Gd4BiSbO4 (P4/mmm)

Gd4BiSbO4 was modelled from Gd2BiO2 (I4/mmm) by making a 1 + 1 superlattice of Bi and Sb (100) planes.

The geometry is from PBEsol (our DFT code, 420 eV cutoff) under symmetry constraints. Values from the hybrid HSE06 (our DFT code) and the machine-learned potential MACE-MPA-0 follow a separate relaxation.

Computing times, on virtual CPUs of a shared AMD EPYC server
Method | k-points | One run
PBEsol (our DFT code) | 9×9×3 | 78 s on 1 CPU
r2SCAN (our DFT code) | 9×9×3 | 88 s on 1 CPU
HSE06 (our DFT code) | 9×9×3 | 67 s on 16 CPUs
MACE-MPA-0 | n/a | under 1 s on 1 CPU
One run is the wall time to compute the 10-atom cell from scratch, at fixed geometry with those k-points, plus any analysis of its bands, orbitals and charges, which differs between methods.

PBEsol: Without U the 4f levels lie too near the Fermi level. HSE06: An open 4f shell can settle in one of several states, which need not be the lowest. HSE06 tends to make a metal's bands too wide and its moments too large, so a GGA is often nearer to measurement. The density of states is a broadened average over interpolated bands, and can be 20% or more from the value at the Fermi level itself. Bulk Gd4BiSbO4 (1 + 1 superlattice) was computed with parallel spins. At its relaxed geometry under PBEsol, the lower of two antiparallel starts ends within 15 meV per magnetic atom, so the true order is left open.

{"space_group": "P4/mmm (No. 123)", "abc_angstrom": [3.856, 3.856, 13.396], "angles": [90, 90, 90], "sites": [["O", "4i", 0, 0.5, 0.2457], ["Gd", "2g", 0, 0, 0.3295], ["Gd", "2h", 0.5, 0.5, 0.159], ["Sb", "1a", 0, 0, 0], ["Bi", "1d", 0.5, 0.5, 0.5]]}

Formation energy (eV/atom): PBEsol gives −2.735, HSE06 gives −2.752, MACE-MPA-0 gives −2.759
Spin moment per atom (μB): PBEsol gives 2.79, HSE06 gives 2.80
Volume per atom (Å³): PBEsol gives 19.91, HSE06 gives 20.64, MACE-MPA-0 gives 20.78
Bulk modulus (GPa): MACE-MPA-0 gives 73
Density of states within 0.4 eV of E_F (states/eV per atom): PBEsol gives 0.15, HSE06 gives 0.12

It has no band gap in PBEsol, and the states at the Fermi level are mainly Sb p and Bi p. It has none in HSE06 either. OFR2 in the program VASP has no result, as it failed a test of convergence.

At 0 K, r2SCAN in our DFT code finds no imaginary vibration at the zone centre.